Computed properties of Mo3Fe3SnGe (Pm)

The starting structure is that of Mn3Sn (P6_3/mmc), with half of the Sn replaced by Ge and Mn replaced by equal parts of Mo and Fe in one ordered arrangement.

The geometry is from PBE (GPAW, 550 eV cutoff) under symmetry constraints. Single-point runs followed with r2SCAN (VASP).

Computing times, on virtual CPUs of a shared server
Method | k-points | One run
PBE (GPAW) | 7×8×7 | 5.7 min on 8 CPUs
r2SCAN (VASP) | 7×8×7 | not given
One run is the wall time to compute the 8-atom cell from scratch, at fixed geometry with those k-points, plus any analysis of its bands, orbitals and charges, which differs between methods.

The density of states is a broadened average over interpolated bands, and can be 20% or more from the value at the Fermi level itself. The spins were started parallel, and another order may lie lower.

Method | Formation energy (eV/atom) | Spin moment per atom (μB) | Volume per atom (Å³) | Density of states at E_F (states/eV per atom)
PBE | 0.113 | 0.81 | 14.79 | 0.65
r2SCAN | n/a | 0.91 | n/a | 0.55

It has no band gap in PBE, and the states at the Fermi level are mainly Fe d and Mo d. The machine-learned potential SevenNet-l3i5 has no result, as it relaxes the parent to another structure.

In PBE it is unstable against its elements.

The crystal is monoclinic (Pm). Its primitive cell in POSCAR format:
Mo3Fe3SnGe
1.0
5.5306 0 0.0285
0 4.4794 0
-2.7408 0 4.7622
Fe Ge Mo Sn
3 1 3 1
Direct
0.8494 0 0.6776
0.3071 0 0.1512
0.1764 0.5 0.3171
0.6639 0.5 0.3421
0.8318 0 0.1594
0.1557 0.5 0.8478
0.685 0.5 0.853
0.3307 0 0.6518